Orthorhombic La2HgPbSi2 from first principles

The starting structure is that of LaAlSi (I4_1md), with Al replaced by equal parts of Hg and Pb in one ordered arrangement.

The geometry is from PBEsol (Quantum ESPRESSO, 40 Ry cutoff) under symmetry constraints.

Computing times, on virtual CPUs of a shared server
Method | k-points | One run
PBEsol (Quantum ESPRESSO) | 8×8×8 | 2.7 min on 8 CPUs
One run is the wall time to compute the 6-atom cell from scratch, at fixed geometry with those k-points, plus any analysis of its bands, orbitals and charges, which differs between methods.

The density of states is a broadened average over interpolated bands, and can be 20% or more from the value at the Fermi level itself.

The crystal is orthorhombic (Imm2). Its primitive cell in extended XYZ format, in Å:
6
Lattice="0 -4.5669 0 -4.377 0 0 2.1885 -2.2835 -7.5712" pbc="T T T"
Si 0 -2.283 -7.025
Si 0 -4.567 -3.091
La -2.188 -4.567 -5.691
La -2.188 -2.283 -1.875
Hg 0 -4.567 -0.617
Pb 0 -2.283 -4.415

Method | Formation energy (eV/atom) | Volume per atom (Å³) | Density of states at E_F (states/eV per atom)
PBEsol | −0.474 | 25.22 | 0.38

It has no band gap in PBEsol. The machine-learned potential SevenNet-0 has no result, as it relaxes the parent to another structure.